Relaxed structures: Sn2SSeTe2

In Sn2SSeTe2, one Te atom in 8 (site 2 of 2) was replaced by Sb or I. All runs used one cell of 24 atoms, in which the atoms and the lattice relaxed.

Sn2SSeTe2 (P3m1), relaxed in PBE+D3(BJ) (VASP):
{"group": "P3m1", "cell": {"a": 3.911, "c": 12.373}, "sites": [["S", "1a", 0, 0, 0.9923], ["Se", "1b", "1/3", "2/3", 0.7493], ["Sn", "1b", "1/3", "2/3", 0.3763], ["Sn", "1c", "2/3", "1/3", 0.8771], ["Te", "1a", 0, 0, 0.5284], ["Te", "1c", "2/3", "1/3", 0.2266]]}

Sb substituting for Te (site 2 of 2) in Sn2SSeTe2 (P3m1), 1 in 8, relaxed in PBE+D3(BJ) (VASP):
{"group": "P3m1", "cell": {"a": 7.91, "c": 12.214}, "sites": [["S", "1a", 0, 0, 0.0144], ["S", "3d", 0.5053, 0.0106, 0.0055], ["Sb", "1a", 0, 0, 0.3896], ["Se", "1c", "2/3", "1/3", 0.2563], ["Se", "3d", 0.1636, 0.3272, 0.2673], ["Sn", "1b", "1/3", "2/3", 0.1054], ["Sn", "1c", "2/3", "1/3", 0.6318], ["Sn", "3d", 0.1676, 0.3353, 0.6287], ["Sn", "3d", 0.3378, 0.1689, 0.1256], ["Te", "1b", "1/3", "2/3", 0.7721], ["Te", "3d", 0.33, 0.165, 0.7783], ["Te", "3d", 0.5048, 0.0095, 0.4714]]}

I substituting for Te (site 2 of 2) in Sn2SSeTe2 (P3m1), 1 in 8, relaxed in PBE+D3(BJ) (VASP):
{"group": "P3m1", "cell": {"a": 7.885, "c": 12.332}, "sites": [["I", "1a", 0, 0, 0.4677], ["S", "1a", 0, 0, 0.0078], ["S", "3d", 0.5007, 0.0013, 0.0065], ["Se", "1c", "2/3", "1/3", 0.2506], ["Se", "3d", 0.1687, 0.3374, 0.2476], ["Sn", "1b", "1/3", "2/3", 0.1196], ["Sn", "1c", "2/3", "1/3", 0.6229], ["Sn", "3d", 0.1738, 0.3477, 0.6296], ["Sn", "3d", 0.3331, 0.1666, 0.1222], ["Te", "1b", "1/3", "2/3", 0.7829], ["Te", "3d", 0.0011, 0.5006, 0.4734], ["Te", "3d", 0.3303, 0.1651, 0.7703]]}
